Crystal record: Ta3VS10 (Pmm2)

This crystal was derived from Ta3NbO10 (Pmm2; itself made from Ta2O5 by substitution) by replacing Nb by V, then replacing O by S.

The geometry is from PBE (VASP, 520 eV cutoff) under symmetry constraints. Values from the machine-learned potential PET-MAD-S 1.6 follow a separate relaxation.

Computing times, on virtual CPUs of a shared server
Method | k-points | One run
PBE (VASP) | 7×3×4 | 2.1 min on 6 CPUs
PET-MAD-S 1.6 | n/a | under 1 s on 1 CPU
One run is the wall time to compute the 14-atom cell from scratch, at fixed geometry with those k-points, plus any analysis of its bands, orbitals and charges, which differs between methods.

A machine-learned potential finds that this structure, once disturbed, distorts and gains at least 68 meV per atom. The density of states is a broadened average over interpolated bands, and can be 20% or more from the value at the Fermi level itself. The formation energy's elemental references include the S8 molecule.

The crystal is orthorhombic (Pmm2). Its primitive cell in extended XYZ format, in Å:
14
Lattice="4.6177 0 0 0 8.8667 0 0 0 7.5619" pbc="T T T"
S 2.309 6.14 0.393
S 2.309 2.727 0.393
S 2.309 4.433 3.979
S 2.309 0 3.307
S 0 6.34 2.589
S 0 4.433 6.26
S 0 1.351 5.451
S 0 2.527 2.589
S 0 0 0.859
S 0 7.516 5.451
V 0 4.433 3.891
Ta 0 6.585 7.491
Ta 0 2.282 7.491
Ta 0 0 3.348

Method | Formation energy (eV/atom) | Volume per atom (Å³) | Density of states within 0.4 eV of E_F (states/eV per atom)
PBE | −0.533 | 22.12 | 0.46
PET-MAD-S 1.6 | n/a | 21.63 | n/a

It has no band gap in PBE, and the states at the Fermi level are mainly S p and V d.

At 0 K, PET-MAD-S 1.6 finds it unstable, with imaginary vibration at the zone centre (down to 249i cm⁻¹).